Relaxed structures: Sr8ZnBi5

One point defect at a time was put into Sr8ZnBi5: Bi vacancy (site 1 of 2); Zn-on-Bi antisite (site 1 of 2); Sr interstitial. The perfect cell has 28 atoms. Its lattice was held, and the atoms relaxed.

Sr8ZnBi5 (I-4), relaxed in r2SCAN:
{"group": "I-4", "cell": {"a": 10.168, "c": 10.175}, "sites": [["Bi", "2d", 0, 0.5, 0.75], ["Bi", "8g", 0.1343, 0.748, 0.3678], ["Sr", "8g", 0.0735, 0.6693, 0.0503], ["Sr", "8g", 0.0745, 0.8149, 0.6848], ["Zn", "2a", 0, 0, 0]]}

Sr8ZnBi5 (I-4), relaxed in PBEsol:
{"group": "I-4", "cell": {"a": 10.024, "c": 10.047}, "sites": [["Bi", "2d", 0, 0.5, 0.75], ["Bi", "8g", 0.1325, 0.7487, 0.367], ["Sr", "8g", 0.0729, 0.6702, 0.0486], ["Sr", "8g", 0.0759, 0.8165, 0.6854], ["Zn", "2a", 0, 0, 0]]}

A neutral Bi vacancy (site 1 of 2) in Sr8ZnBi5 (I-4), 28-atom cell, relaxed in r2SCAN:
{"group": "P-4", "cell": {"a": 10.168, "c": 10.175}, "sites": [["Bi", "1d", 0.5, 0.5, 0.5], ["Bi", "4h", 0.139, 0.2359, 0.6393], ["Bi", "4h", 0.2439, 0.6377, 0.881], ["Sr", "4h", 0.0791, 0.3275, 0.9479], ["Sr", "4h", 0.085, 0.181, 0.3212], ["Sr", "4h", 0.1838, 0.5608, 0.5627], ["Sr", "4h", 0.3204, 0.5668, 0.1982], ["Zn", "2g", 0, 0.5, 0.2626]]}

A neutral Bi vacancy (site 1 of 2) in Sr8ZnBi5 (I-4), 28-atom cell, relaxed in PBEsol:
{"group": "P-4", "cell": {"a": 10.024, "c": 10.047}, "sites": [["Bi", "1d", 0.5, 0.5, 0.5], ["Bi", "4h", 0.1329, 0.2419, 0.6336], ["Bi", "4h", 0.2468, 0.6371, 0.8808], ["Sr", "4h", 0.0767, 0.3245, 0.9465], ["Sr", "4h", 0.0797, 0.1808, 0.3158], ["Sr", "4h", 0.1822, 0.5679, 0.5613], ["Sr", "4h", 0.3235, 0.571, 0.1994], ["Zn", "2g", 0, 0.5, 0.2546]]}

A neutral Zn-on-Bi antisite (site 1 of 2) in Sr8ZnBi5 (I-4), 28-atom cell, relaxed in r2SCAN:
{"group": "P-4", "cell": {"a": 10.168, "c": 10.175}, "sites": [["Bi", "1d", 0.5, 0.5, 0.5], ["Bi", "4h", 0.1348, 0.2434, 0.6298], ["Bi", "4h", 0.246, 0.6384, 0.8827], ["Sr", "4h", 0.0778, 0.1761, 0.312], ["Sr", "4h", 0.0779, 0.3247, 0.9435], ["Sr", "4h", 0.1836, 0.5689, 0.5642], ["Sr", "4h", 0.3225, 0.569, 0.2001], ["Zn", "1a", 0, 0, 0], ["Zn", "2g", 0, 0.5, 0.2606]]}

A neutral Zn-on-Bi antisite (site 1 of 2) in Sr8ZnBi5 (I-4), 28-atom cell, relaxed in PBEsol:
{"group": "P-4", "cell": {"a": 10.024, "c": 10.047}, "sites": [["Bi", "1d", 0.5, 0.5, 0.5], ["Bi", "4h", 0.1308, 0.2465, 0.6265], ["Bi", "4h", 0.2478, 0.6373, 0.8826], ["Sr", "4h", 0.0749, 0.1762, 0.308], ["Sr", "4h", 0.0769, 0.3238, 0.9431], ["Sr", "4h", 0.1824, 0.573, 0.5632], ["Sr", "4h", 0.3245, 0.5718, 0.2013], ["Zn", "1a", 0, 0, 0], ["Zn", "2g", 0, 0.5, 0.2556]]}
